Relaxed structures: Ir

One point defect at a time was put into pure Ir: Ir vacancy; C interstitial. The perfect cell has 27 atoms. Its lattice was held, and the atoms relaxed.

A neutral Ir vacancy in Ir (Fm-3m), 27-atom cell, relaxed in PBEsol (Quantum ESPRESSO):
{"group": "Fm-3m", "cell": {"a": 11.491}, "sites": [["Ir", "24e", 0, 0, 0.331], ["Ir", "32f", 0.167, 0.167, 0.333], ["Ir", "48h", 0, 0.1649, 0.1649]]}

A neutral C interstitial in Ir (Fm-3m), 27-atom cell, relaxed in PBEsol (Quantum ESPRESSO):
{"group": "Fm-3m", "cell": {"a": 11.491}, "sites": [["C", "4b", 0, 0, 0.5], ["Ir", "4a", 0, 0, 0], ["Ir", "24e", 0, 0, 0.324], ["Ir", "32f", 0.1678, 0.1678, 0.3322], ["Ir", "48h", 0, 0.1669, 0.1669]]}
